Relaxed structures: TaIr17Al54

A second Ta atom was put on Ir sites at different distances from the first, in Ta-doped IrAl3. All runs used one cell of 72 atoms, in which the atoms and the lattice relaxed.

TaIr17Al54 (R3m), relaxed in r2SCAN:
{"group": "R3m", "cell": {"a": 12.84, "c": 23.372}, "sites": [["Al", "3a", 0, 0, 0.1377], ["Al", "3a", 0, 0, 0.2507], ["Al", "3a", 0, 0, 0.4709], ["Al", "3a", 0, 0, 0.5828], ["Al", "3a", 0, 0, 0.806], ["Al", "3a", 0, 0, 0.9186], ["Al", "9b", 0.1081, 0.2162, 0.7515], ["Al", "9b", 0.1081, 0.2162, 0.6372], ["Al", "9b", 0.1105, 0.5552, 0.7512], ["Al", "9b", 0.1107, 0.5553, 0.9707], ["Al", "9b", 0.1109, 0.5554, 0.0838], ["Al", "9b", 0.1109, 0.5555, 0.6388], ["Al", "9b", 0.2198, 0.4397, 0.3609], ["Al", "9b", 0.2204, 0.1102, 0.3608], ["Al", "9b", 0.2209, 0.1105, 0.8607], ["Al", "9b", 0.2211, 0.4422, 0.6949], ["Al", "9b", 0.222, 0.111, 0.5279], ["Al", "9b", 0.2221, 0.111, 0.195], ["Al", "18c", 0.0005, 0.3345, 0.4709], ["Al", "18c", 0.002, 0.3346, 0.5847], ["Ir", "3a", 0, 0, 0.0284], ["Ir", "3a", 0, 0, 0.3607], ["Ir", "9b", 0.1089, 0.5544, 0.1921], ["Ir", "9b", 0.1093, 0.5547, 0.5302], ["Ir", "9b", 0.1111, 0.2221, 0.1944], ["Ir", "18c", 0.0059, 0.3344, 0.0278], ["Ta", "3a", 0, 0, 0.6942]]}

TaIr17Al54 (R3m), relaxed in PBEsol:
{"group": "R3m", "cell": {"a": 12.832, "c": 23.343}, "sites": [["Al", "3a", 0, 0, 0.1374], ["Al", "3a", 0, 0, 0.2509], ["Al", "3a", 0, 0, 0.4707], ["Al", "3a", 0, 0, 0.5827], ["Al", "3a", 0, 0, 0.8062], ["Al", "3a", 0, 0, 0.9188], ["Al", "9b", 0.1082, 0.2165, 0.7518], ["Al", "9b", 0.1083, 0.2166, 0.637], ["Al", "9b", 0.1106, 0.5553, 0.7514], ["Al", "9b", 0.1108, 0.5554, 0.9704], ["Al", "9b", 0.1111, 0.5555, 0.084], ["Al", "9b", 0.1111, 0.2221, 0.972], ["Al", "9b", 0.2195, 0.439, 0.3609], ["Al", "9b", 0.2202, 0.1101, 0.3607], ["Al", "9b", 0.221, 0.1105, 0.8607], ["Al", "9b", 0.2212, 0.4423, 0.695], ["Al", "9b", 0.2219, 0.111, 0.195], ["Al", "9b", 0.222, 0.111, 0.5278], ["Al", "18c", 0.0003, 0.3344, 0.4707], ["Al", "18c", 0.0019, 0.3345, 0.5848], ["Ir", "3a", 0, 0, 0.0282], ["Ir", "3a", 0, 0, 0.3608], ["Ir", "9b", 0.109, 0.5545, 0.1922], ["Ir", "9b", 0.1093, 0.5546, 0.5301], ["Ir", "9b", 0.1111, 0.5555, 0.861], ["Ir", "18c", 0.0059, 0.3344, 0.0278], ["Ta", "3a", 0, 0, 0.6944]]}

TaIr8Al27 (Cm), close pair, relaxed in r2SCAN:
{"group": "Cm", "cell": {"a": 17.407, "b": 12.742, "c": 10.848, "beta": 110.94}, "sites": [["Al", "2a", 0.0312, 0.5, 0.1393], ["Al", "2a", 0.0686, 0, 0.8869], ["Al", "2a", 0.0778, 0, 0.5797], ["Al", "2a", 0.0841, 0.5, 0.4173], ["Al", "2a", 0.0879, 0.5, 0.7533], ["Al", "2a", 0.1351, 0, 0.2021], ["Al", "2a", 0.1966, 0, 0.4738], ["Al", "2a", 0.2473, 0.5, 0.2475], ["Al", "2a", 0.2495, 0, 0.7497], ["Al", "2a", 0.2503, 0.5, 0.9225], ["Al", "2a", 0.2567, 0, 0.081], ["Al", "2a", 0.3019, 0.5, 0.5265], ["Al", "2a", 0.3606, 0.5, 0.8017], ["Al", "2a", 0.4132, 0.5, 0.4136], ["Al", "2a", 0.4155, 0.5, 0.0824], ["Al", "2a", 0.4179, 0, 0.2544], ["Al", "2a", 0.4225, 0, 0.593], ["Al", "2a", 0.476, 0, 0.8656], ["Al", "4b", 0.0259, 0.1633, 0.1377], ["Al", "4b", 0.0822, 0.1659, 0.4143], ["Al", "4b", 0.0827, 0.3331, 0.5834], ["Al", "4b", 0.0845, 0.3317, 0.9181], ["Al", "4b", 0.0882, 0.1681, 0.7519], ["Al", "4b", 0.1361, 0.325, 0.1936], ["Al", "4b", 0.1951, 0.3313, 0.4692], ["Al", "4b", 0.2493, 0.3325, 0.7493], ["Al", "4b", 0.2494, 0.3261, 0.0809], ["Al", "4b", 0.2512, 0.1655, 0.917], ["Al", "4b", 0.2536, 0.1608, 0.2574], ["Al", "4b", 0.3061, 0.1653, 0.5304], ["Al", "4b", 0.3636, 0.1657, 0.8053], ["Al", "4b", 0.4138, 0.3336, 0.2509], ["Al", "4b", 0.416, 0.3302, 0.5824], ["Al", "4b", 0.4174, 0.1668, 0.0834], ["Al", "4b", 0.4187, 0.1659, 0.4179], ["Al", "4b", 0.4719, 0.3324, 0.8659], ["Ir", "2a", 0.021, 0, 0.3094], ["Ir", "2a", 0.1386, 0.5, 0.0261], ["Ir", "2a", 0.1936, 0.5, 0.6377], ["Ir", "2a", 0.3166, 0, 0.3821], ["Ir", "2a", 0.3672, 0, 0.9667], ["Ir", "2a", 0.4604, 0.5, 0.6744], ["Ir", "4b", 0.0263, 0.3344, 0.307], ["Ir", "4b", 0.1946, 0.1665, 0.632], ["Ir", "4b", 0.3057, 0.3329, 0.3635], ["Ir", "4b", 0.3586, 0.3335, 0.9703], ["Ir", "4b", 0.4742, 0.1664, 0.6959], ["Ta", "4b", 0.1396, 0.1547, 0.0291]]}

TaIr8Al27 (Cm), close pair, relaxed in PBEsol:
{"group": "Cm", "cell": {"a": 17.383, "b": 12.726, "c": 10.84, "beta": 110.85}, "sites": [["Al", "2a", 0.0236, 0.5, 0.1336], ["Al", "2a", 0.0766, 0.5, 0.4058], ["Al", "2a", 0.0823, 0.5, 0.7451], ["Al", "2a", 0.0848, 0, 0.918], ["Al", "2a", 0.087, 0, 0.5865], ["Al", "2a", 0.1394, 0, 0.1988], ["Al", "2a", 0.1983, 0, 0.4733], ["Al", "2a", 0.2431, 0.5, 0.9193], ["Al", "2a", 0.2496, 0, 0.0768], ["Al", "2a", 0.2511, 0.5, 0.2505], ["Al", "2a", 0.2529, 0, 0.7522], ["Al", "2a", 0.303, 0.5, 0.5264], ["Al", "2a", 0.3653, 0.5, 0.7977], ["Al", "2a", 0.4114, 0, 0.2462], ["Al", "2a", 0.4157, 0, 0.5829], ["Al", "2a", 0.4228, 0.5, 0.4205], ["Al", "2a", 0.4315, 0.5, 0.1137], ["Al", "2a", 0.4684, 0, 0.8605], ["Al", "4b", 0.0285, 0.1677, 0.1344], ["Al", "4b", 0.0811, 0.3342, 0.5822], ["Al", "4b", 0.0827, 0.3334, 0.9167], ["Al", "4b", 0.0841, 0.17, 0.4178], ["Al", "4b", 0.0865, 0.1665, 0.7488], ["Al", "4b", 0.1361, 0.3346, 0.195], ["Al", "4b", 0.1939, 0.3349, 0.4692], ["Al", "4b", 0.2464, 0.3398, 0.7424], ["Al", "4b", 0.2487, 0.3343, 0.0832], ["Al", "4b", 0.2503, 0.1738, 0.9186], ["Al", "4b", 0.2507, 0.1676, 0.2509], ["Al", "4b", 0.3047, 0.1689, 0.5309], ["Al", "4b", 0.3639, 0.1753, 0.8057], ["Al", "4b", 0.4115, 0.3317, 0.2486], ["Al", "4b", 0.4152, 0.1684, 0.0813], ["Al", "4b", 0.4176, 0.1667, 0.4167], ["Al", "4b", 0.4178, 0.3342, 0.5862], ["Al", "4b", 0.4746, 0.3367, 0.863], ["Ir", "2a", 0.0398, 0, 0.326], ["Ir", "2a", 0.1332, 0.5, 0.0342], ["Ir", "2a", 0.1827, 0.5, 0.6165], ["Ir", "2a", 0.3063, 0, 0.3626], ["Ir", "2a", 0.3613, 0, 0.9736], ["Ir", "2a", 0.4796, 0.5, 0.6914], ["Ir", "4b", 0.0252, 0.3332, 0.303], ["Ir", "4b", 0.1416, 0.1667, 0.03], ["Ir", "4b", 0.1944, 0.1674, 0.6368], ["Ir", "4b", 0.3056, 0.3335, 0.3686], ["Ir", "4b", 0.4738, 0.1655, 0.6934], ["Ta", "4b", 0.3603, 0.3456, 0.9707]]}

TaIr8Al27 (C2/m), middle pair, relaxed in r2SCAN:
{"group": "C2/m", "cell": {"a": 17.379, "b": 12.847, "c": 10.811, "beta": 111.33}, "sites": [["Al", "4i", 0.0286, 0.5, 0.1381], ["Al", "4i", 0.0795, 0.5, 0.4105], ["Al", "4i", 0.0822, 0, 0.5839], ["Al", "4i", 0.0834, 0.5, 0.751], ["Al", "4i", 0.0847, 0, 0.9187], ["Al", "4i", 0.1403, 0, 0.2027], ["Al", "4i", 0.1945, 0, 0.4727], ["Al", "4i", 0.2456, 0.5, 0.9117], ["Al", "4i", 0.2497, 0.5, 0.2499], ["Al", "8j", 0.0293, 0.1659, 0.1377], ["Al", "8j", 0.0828, 0.1659, 0.7481], ["Al", "8j", 0.0828, 0.3362, 0.5882], ["Al", "8j", 0.084, 0.3349, 0.9175], ["Al", "8j", 0.0848, 0.1673, 0.4176], ["Al", "8j", 0.1385, 0.3333, 0.1956], ["Al", "8j", 0.1978, 0.3369, 0.4735], ["Al", "8j", 0.2476, 0.1656, 0.9169], ["Al", "8j", 0.2487, 0.1705, 0.2463], ["Ir", "4i", 0.0252, 0, 0.3053], ["Ir", "4i", 0.1383, 0.5, 0.0319], ["Ir", "8j", 0.0276, 0.3296, 0.2981], ["Ir", "8j", 0.1365, 0.1699, 0.023], ["Ir", "8j", 0.1931, 0.1632, 0.643], ["Ta", "4i", 0.1936, 0.5, 0.6386]]}

TaIr8Al27 (C2/m), middle pair, relaxed in PBEsol:
{"group": "C2/m", "cell": {"a": 17.352, "b": 12.84, "c": 10.797, "beta": 111.25}, "sites": [["Al", "4i", 0.0288, 0.5, 0.6378], ["Al", "4i", 0.0794, 0.5, 0.9103], ["Al", "4i", 0.0819, 0, 0.0841], ["Al", "4i", 0.0834, 0.5, 0.2514], ["Al", "4i", 0.0847, 0, 0.4188], ["Al", "4i", 0.14, 0, 0.7029], ["Al", "4i", 0.1945, 0, 0.9729], ["Al", "4i", 0.2456, 0.5, 0.4121], ["Al", "4i", 0.2498, 0.5, 0.7499], ["Al", "8j", 0.0295, 0.1659, 0.6375], ["Al", "8j", 0.0825, 0.3359, 0.0883], ["Al", "8j", 0.0829, 0.166, 0.248], ["Al", "8j", 0.0841, 0.3349, 0.4176], ["Al", "8j", 0.0848, 0.1673, 0.9174], ["Al", "8j", 0.1384, 0.3333, 0.6958], ["Al", "8j", 0.1979, 0.3366, 0.9733], ["Al", "8j", 0.2474, 0.1655, 0.4171], ["Al", "8j", 0.2487, 0.1707, 0.7463], ["Ir", "4i", 0.0253, 0, 0.8052], ["Ir", "4i", 0.1384, 0.5, 0.5319], ["Ir", "8j", 0.0274, 0.3296, 0.7979], ["Ir", "8j", 0.1365, 0.1699, 0.5231], ["Ir", "8j", 0.193, 0.1632, 0.1428], ["Ta", "4i", 0.1935, 0.5, 0.1384]]}

TaIr8Al27 (R3m), far pair, relaxed in r2SCAN:
{"group": "R3m", "cell": {"a": 12.854, "c": 23.565}, "sites": [["Al", "3a", 0, 0, 0.1377], ["Al", "3a", 0, 0, 0.2492], ["Al", "3a", 0, 0, 0.4723], ["Al", "3a", 0, 0, 0.5836], ["Al", "3a", 0, 0, 0.8059], ["Al", "3a", 0, 0, 0.918], ["Al", "9b", 0.108, 0.216, 0.4178], ["Al", "9b", 0.1082, 0.2163, 0.6377], ["Al", "9b", 0.1082, 0.2164, 0.3035], ["Al", "9b", 0.1084, 0.2168, 0.7519], ["Al", "9b", 0.1109, 0.2217, 0.9716], ["Al", "9b", 0.1109, 0.2218, 0.0841], ["Al", "9b", 0.2184, 0.4367, 0.3613], ["Al", "9b", 0.2199, 0.4399, 0.0275], ["Al", "9b", 0.2203, 0.1102, 0.861], ["Al", "9b", 0.2208, 0.1104, 0.5276], ["Al", "9b", 0.2216, 0.1108, 0.1947], ["Al", "9b", 0.2222, 0.1111, 0.0279], ["Al", "18c", 0.0001, 0.334, 0.1376], ["Al", "18c", 0.0004, 0.3348, 0.2513], ["Ir", "3a", 0, 0, 0.0279], ["Ir", "9b", 0.1064, 0.5532, 0.1945], ["Ir", "9b", 0.1091, 0.5545, 0.8588], ["Ir", "9b", 0.1092, 0.5546, 0.5301], ["Ir", "18c", 0.0007, 0.3282, 0.0278], ["Ta", "3a", 0, 0, 0.3606], ["Ta", "3a", 0, 0, 0.695]]}

TaIr8Al27 (R3m), far pair, relaxed in PBEsol:
{"group": "R3m", "cell": {"a": 12.848, "c": 23.521}, "sites": [["Al", "3a", 0, 0, 0.1374], ["Al", "3a", 0, 0, 0.249], ["Al", "3a", 0, 0, 0.4723], ["Al", "3a", 0, 0, 0.5836], ["Al", "3a", 0, 0, 0.806], ["Al", "3a", 0, 0, 0.9184], ["Al", "9b", 0.1081, 0.2161, 0.4179], ["Al", "9b", 0.1083, 0.2166, 0.3032], ["Al", "9b", 0.1083, 0.2167, 0.6377], ["Al", "9b", 0.1086, 0.2172, 0.7521], ["Al", "9b", 0.1109, 0.2218, 0.9715], ["Al", "9b", 0.1109, 0.2218, 0.0842], ["Al", "9b", 0.2183, 0.4365, 0.3613], ["Al", "9b", 0.2199, 0.4398, 0.0275], ["Al", "9b", 0.2203, 0.1102, 0.861], ["Al", "9b", 0.2208, 0.1104, 0.5276], ["Al", "9b", 0.2217, 0.1108, 0.1946], ["Al", "9b", 0.222, 0.111, 0.0279], ["Al", "18c", 0.0001, 0.3342, 0.1374], ["Al", "18c", 0.0004, 0.3348, 0.2515], ["Ir", "3a", 0, 0, 0.028], ["Ir", "9b", 0.1065, 0.5533, 0.1945], ["Ir", "9b", 0.1091, 0.5545, 0.8588], ["Ir", "9b", 0.1093, 0.5547, 0.5301], ["Ir", "18c", 0.0007, 0.3282, 0.0278], ["Ta", "3a", 0, 0, 0.3605], ["Ta", "3a", 0, 0, 0.695]]}
